Monoclinic TaPtSe2Te2 from first principles

This crystal was derived from VPtSe2Te2 (Pm; itself made from PtSe2 by substitution) by replacing V by Ta.

Method
Structure relaxed by PBE+D3(BJ) in the program VASP.

Computing times, on virtual CPUs of a shared Intel Xeon (Granite Rapids) server
Method | k-points | One run
PBE+D3(BJ) (VASP) | 7×11×7 | not given
r2SCAN+D3(BJ) (our DFT code) | 7×11×7 | 3.8 min on 1 CPU
One run is the wall time to compute the 6-atom cell from scratch, at fixed geometry with those k-points, plus any analysis of its bands, orbitals and charges, which differs between methods.

The density of states is a broadened average over interpolated bands, and can be 20% or more from the value at the Fermi level itself.

Structure
{"space_group": "Pm (No. 6)", "abc_angstrom": [6.131, 3.68, 6.17], "angles": [90, 90.17, 90], "sites": [["Ta", "1b", 0.0267, 0.5, 0.5591], ["Se", "1b", 0.2065, 0.5, 0.1625], ["Se", "1a", 0.3104, 0, 0.6379], ["Te", "1a", 0.7494, 0, 0.3401], ["Te", "1b", 0.7033, 0.5, 0.846], ["Pt", "1a", 0.0036, 0, 0.9545]]}

Properties
Method | Formation energy (eV/atom) | Volume per atom (Å³) | Density of states at E_F (states/eV per atom)
PBE+D3(BJ) | −0.370 | 23.20 | 0.59

It has no band gap in PBE+D3(BJ), and the states at the Fermi level are mainly Pt d, Ta d and Te p.